Relaxed structures: Mo2SeTe3

One point defect at a time was put into Mo2SeTe3: Mo vacancy (site 1 of 4); Te vacancy (site 2 of 6). The perfect cell has 36 atoms. Its lattice was held, and the atoms relaxed.

A neutral Mo vacancy (site 1 of 4) in Mo2SeTe3 (P3m1), 36-atom cell, spin-polarized, relaxed in rVV10:
{"group": "P31m", "cell": {"a": 6.125, "c": 27.91}, "sites": [["Mo", "1a", 0, 0, 0.3845], ["Mo", "2b", "1/3", "2/3", 0.3845], ["Mo", "2b", "1/3", "2/3", 0.8678], ["Mo", "3c", 0, 0.6658, 0.6266], ["Mo", "3c", 0, 0.6658, 0.127], ["Se", "1a", 0, 0, 0.6839], ["Se", "2b", "1/3", "2/3", 0.6845], ["Se", "3c", 0, 0.6667, 0.4423], ["Te", "1a", 0, 0, 0.0609], ["Te", "1a", 0, 0, 0.1929], ["Te", "1a", 0, 0, 0.56], ["Te", "2b", "1/3", "2/3", 0.0605], ["Te", "2b", "1/3", "2/3", 0.1932], ["Te", "2b", "1/3", "2/3", 0.5598], ["Te", "3c", 0, 0.6667, 0.3178], ["Te", "3c", 0, 0.6818, 0.8022], ["Te", "3c", 0, 0.6821, 0.9336]]}

A neutral Te vacancy (site 2 of 6) in Mo2SeTe3 (P3m1), 36-atom cell, spin-polarized, relaxed in rVV10:
{"group": "P31m", "cell": {"a": 6.125, "c": 27.91}, "sites": [["Mo", "1a", 0, 0, 0.1307], ["Mo", "1a", 0, 0, 0.6263], ["Mo", "2b", "1/3", "2/3", 0.13], ["Mo", "2b", "1/3", "2/3", 0.6267], ["Mo", "3c", 0, 0.3333, 0.3862], ["Mo", "3c", 0, 0.4328, 0.8707], ["Se", "1a", 0, 0, 0.4439], ["Se", "2b", "1/3", "2/3", 0.4439], ["Se", "3c", 0, 0.332, 0.6843], ["Te", "1a", 0, 0, 0.3195], ["Te", "1a", 0, 0, 0.8702], ["Te", "2b", "1/3", "2/3", 0.3195], ["Te", "2b", "1/3", "2/3", 0.7967], ["Te", "2b", "1/3", "2/3", 0.9445], ["Te", "3c", 0, 0.3313, 0.064], ["Te", "3c", 0, 0.3337, 0.5599], ["Te", "3c", 0, 0.3342, 0.1963]]}
